Crystal record: BaLaS2F (P4/nmm)

The starting structure is a calculated one from the Alexandria database (agm004990694).

Structure relaxed by HSE06 in our DFT code. Relaxed separately: r2SCAN (our DFT code) and the machine-learned potential SevenNet-l3i5+D3(BJ).

Computing times, on virtual CPUs of a shared AMD EPYC server
Method | k-points | One run
HSE06 (our DFT code) | 6×6×2 | 75 s on 2 CPUs
r2SCAN (our DFT code) | 6×6×2 | 80 s on 1 CPU
r2SCAN+rVV10 (our DFT code) | 6×6×2 | 20 s on 1 CPU
HISS (our DFT code) | 4×4×1 | 58 s on 1 CPU
SevenNet-l3i5+D3(BJ) | n/a | under 1 s on 1 CPU
One run is the wall time to compute the 10-atom cell from scratch, at fixed geometry with those k-points, plus any analysis of its bands, orbitals and charges, which differs between methods. Semilocal runs correct the energies, forces and stresses of HISS (our DFT code) for a coarse k-mesh, and a single run's time leaves them out.

The formation energy's elemental references include the S8 molecule.

Property | Method and value
Band gap (eV) | HSE06 gives 1.33, r2SCAN gives 0.86
Formation energy (eV/atom) | HSE06 gives −2.832, r2SCAN gives −2.962, SevenNet-l3i5+D3(BJ) gives −2.741
Volume per atom (Å³) | HSE06 gives 26.11, r2SCAN gives 26.17, SevenNet-l3i5+D3(BJ) gives 25.66
Harmonic-mean electron mass (m_e) | r2SCAN gives 0.506
Harmonic-mean hole mass (m_e) | r2SCAN gives 1.72
Highest TO phonon at Γ (cm⁻¹) | HSE06 gives 375, r2SCAN gives 370, SevenNet-l3i5+D3(BJ) gives 380

In HSE06 the gap is direct. Local-orbital PBEsol+D3(BJ) in the program SIESTA disagrees on the band gap, giving 0.18 eV. WC in the program GPAW disagrees on the band gap, giving 0.32 eV. mBJ in the program VASP has no result, as it failed a test of convergence.

At 0 K, HSE06 finds no imaginary vibration at the zone centre, though PBEsol in our DFT code finds a vibration that is very soft or unstable.

The crystal is tetragonal (P4/nmm). Its primitive cell in POSCAR format:
BaLaS2F
1.0
4.2161 0 0
0 4.2161 0
0 0 14.6903
F S Ba La
2 4 2 2
Direct
0 0 0
0.5 0.5 0
0.5 0 0.409
0 0.5 0.591
0.5 0 0.7971
0 0.5 0.2029
0.5 0 0.1071
0 0.5 0.8929
0.5 0 0.6207
0 0.5 0.3793

Ba has 4 F at 2.63 and 4 S at 3.30 Å; La has 6 S at 2.59 to 3.11 Å.